TiTaSiGe (Pmmm)

The starting structure is that of TiSi (Pmm2), with half of the Si replaced by Ge and half of the Ti replaced by Ta in one ordered arrangement.

How was it computed?
The geometry is from PBE (VASP, 500 eV cutoff) under symmetry constraints. Values from the machine-learned potential MACE-MPA-0 follow a separate relaxation.

Computing times, on virtual CPUs of a shared server
Method | k-points | One run
PBE (VASP) | 10×5×8 | 3.3 min on 2 CPUs
revTPSS (VASP) | 10×5×8 | 4.8 min on 4 CPUs
MACE-MPA-0 | n/a | under 1 s on 1 CPU
One run is the wall time to compute the 8-atom cell from scratch, at fixed geometry with those k-points, plus any analysis of its bands, orbitals and charges, which differs between methods.

A machine-learned potential finds that this structure, once disturbed, distorts and gains at least 6 meV per atom. The density of states is a broadened average over interpolated bands, and can be 20% or more from the value at the Fermi level itself.

Where are the atoms?
{"space_group": "Pmmm (No. 47)", "abc_angstrom": [3.611, 4.665, 7.574], "angles": [90, 90, 90], "sites": [["Si", "2t", 0.5, 0.5, 0.255], ["Ti", "1g", 0, 0.5, 0.5], ["Ti", "1b", 0.5, 0, 0], ["Ge", "2q", 0, 0, 0.2442], ["Ta", "1d", 0.5, 0, 0.5], ["Ta", "1e", 0, 0.5, 0]]}

What does the calculation predict?
Method | Formation energy (eV/atom) | Volume per atom (Å³) | Density of states at E_F (states/eV per atom)
PBE | −0.328 | 15.95 | 0.49
MACE-MPA-0 | −0.325 | 15.95 | n/a

It has no band gap in PBE, and the states at the Fermi level are mainly Ti d and Ta d.

What is known of its stability?
At 0 K, MACE-MPA-0 finds it unstable, with imaginary vibration at the zone centre (down to 36i cm⁻¹).